Relaxed structures: Ga6PAs4Sb

One point defect at a time was put into Ga6PAs4Sb: Ga vacancy (next to 2 As, 1 P and 1 Sb); Sb-on-As antisite (site 4 of 4). The perfect cell has 24 atoms. Its lattice was held, and the atoms relaxed.

Ga6PAs4Sb (Pm), relaxed in r2SCAN (VASP):
{"group": "Pm", "cell": {"a": 6.995, "b": 4.041, "c": 9.885, "beta": 90.02}, "sites": [["As", "1a", 0.0045, 0, 0.7501], ["As", "1b", 0.1693, 0.5, 0.4126], ["As", "1b", 0.495, 0.5, 0.7593], ["As", "1b", 0.8354, 0.5, 0.077], ["Ga", "1a", 0.0084, 0, 0.9987], ["Ga", "1a", 0.3213, 0, 0.3227], ["Ga", "1a", 0.6659, 0, 0.6828], ["Ga", "1b", 0.1669, 0.5, 0.6635], ["Ga", "1b", 0.4903, 0.5, 0.008], ["Ga", "1b", 0.8475, 0.5, 0.324], ["P", "1a", 0.3299, 0, 0.0832], ["Sb", "1a", 0.6656, 0, 0.4182]]}

Ga6PAs4Sb (Pm), relaxed in PBEsol (VASP):
{"group": "Pm", "cell": {"a": 6.977, "b": 4.034, "c": 9.866, "beta": 90.09}, "sites": [["As", "1a", 0.0047, 0, 0.2503], ["As", "1b", 0.1695, 0.5, 0.5874], ["As", "1b", 0.4948, 0.5, 0.2404], ["As", "1b", 0.8354, 0.5, 0.9233], ["Ga", "1a", 0.0091, 0, 0.0015], ["Ga", "1a", 0.321, 0, 0.6776], ["Ga", "1a", 0.6657, 0, 0.317], ["Ga", "1b", 0.1672, 0.5, 0.3366], ["Ga", "1b", 0.49, 0.5, 0.9915], ["Ga", "1b", 0.8474, 0.5, 0.676], ["P", "1a", 0.3301, 0, 0.9168], ["Sb", "1a", 0.6651, 0, 0.5816]]}

A neutral Ga vacancy (next to 2 As, 1 P and 1 Sb) in Ga6PAs4Sb (Pm), 24-atom cell, relaxed in r2SCAN (VASP):
23
Lattice="-6.9951 4.0414 0.0011 6.9951 4.0414 -0.0011 0.0016 -4.0414 -9.8846" pbc="T T T"
Ga 6.897 0 -9.876
As -3.452 2.011 -7.502
As 3.543 2.031 -7.503
As 0.024 0 -7.391
As -0.058 4.041 -7.414
Ga -4.678 0 -6.766
Ga 2.404 0 -6.662
Ga -1.159 -1.993 -6.531
Ga -1.159 1.993 -6.531
As 5.695 1.928 -4.069
As -1.3 2.113 -4.068
Sb 2.325 4.041 -4.135
Sb -4.13 4.041 -3.968
Ga -2.208 0 -3.246
Ga 1.012 1.944 -3.238
Ga 1.012 6.139 -3.238
P -2.376 4.041 -0.851
P 4.653 4.041 -0.853
As 1.122 2.019 -0.783
As 1.122 6.064 -0.783
Ga -3.45 2.035 -0.112
Ga 3.546 2.006 -0.114
Ga -0.128 4.041 -0.026

A neutral Ga vacancy (next to 2 As, 1 P and 1 Sb) in Ga6PAs4Sb (Pm), 24-atom cell, relaxed in PBEsol (VASP):
23
Lattice="-6.9767 4.0342 -0.0054 6.9767 4.0342 0.0054 -0.0076 -4.0342 -9.8657" pbc="T T T"
Ga 6.859 0 -9.85
As -3.453 2.01 -7.493
As 3.524 2.024 -7.488
As 0.019 0 -7.37
As -0.079 4.034 -7.395
Ga -4.673 0 -6.763
Ga 2.395 0 -6.612
Ga -1.17 -1.985 -6.508
Ga -1.17 1.985 -6.508
Sb 2.31 4.034 -4.128
As 5.645 1.884 -4.039
As -1.332 2.151 -4.044
Sb -3.991 4.034 -3.921
Ga -2.193 0 -3.248
Ga 1.012 1.914 -3.242
Ga 1.012 6.154 -3.242
P -2.38 4.034 -0.92
P 4.627 4.034 -0.853
As 1.114 2.014 -0.783
As 1.114 6.055 -0.783
Ga -3.439 2.041 -0.124
Ga -3.439 6.027 -0.124
Ga -0.146 4.034 -0.035

A neutral Sb-on-As antisite (site 4 of 4) in Ga6PAs4Sb (Pm), 24-atom cell, relaxed in r2SCAN (VASP):
24
Lattice="-6.9951 4.0414 0.0011 6.9951 4.0414 -0.0011 0.0016 -4.0414 -9.8846" pbc="T T T"
As -3.485 2.021 -7.504
As 3.532 2.021 -7.507
As -0.02 -0.018 -7.446
As -0.02 4.06 -7.446
Ga -4.656 -0.008 -6.742
Ga 2.339 0.008 -6.743
Ga -1.165 2.021 -6.698
Ga 5.822 2.021 -6.563
Sb 2.344 -0.004 -4.133
Sb -1.185 2.021 -4.099
As 5.815 2.021 -4.078
Sb 2.344 4.045 -4.133
Ga 1.165 2.021 -3.166
Ga 1.069 6.062 -3.197
Ga 4.709 3.96 -3.141
Ga -2.286 4.123 -3.139
As 1.169 2.021 -0.755
P 4.674 4.025 -0.791
P -2.321 4.058 -0.79
As 1.149 6.062 -0.76
Ga -3.435 2.021 -0.079
Ga -0.055 4.031 -0.005
Ga 6.94 4.052 -0.006
Ga -3.443 6.062 -0.044

A neutral Sb-on-As antisite (site 4 of 4) in Ga6PAs4Sb (Pm), 24-atom cell, relaxed in PBEsol (VASP):
24
Lattice="-6.9767 4.0342 -0.0054 6.9767 4.0342 0.0054 -0.0076 -4.0342 -9.8657" pbc="T T T"
As -3.484 2.017 -7.492
As 3.516 2.017 -7.496
As -0.03 -0.02 -7.43
As -0.03 4.054 -7.43
Ga -4.652 -0.009 -6.741
Ga 2.325 0.009 -6.735
Ga -1.169 2.017 -6.685
Ga 5.794 2.017 -6.545
Sb 2.339 -0.008 -4.129
Sb -1.182 2.017 -4.092
As 5.794 2.017 -4.067
Sb 2.339 4.043 -4.129
Ga 1.168 2.017 -3.154
Ga 1.062 6.051 -3.185
Ga 4.697 3.953 -3.123
Ga -2.279 4.115 -3.128
P 4.659 4.018 -0.782
P -2.318 4.051 -0.787
As 1.144 6.051 -0.754
As 1.166 2.017 -0.747
Ga -3.425 2.017 -0.09
Ga -0.059 4.024 -0.006
Ga 6.918 4.045 0
Ga -3.432 6.051 -0.048
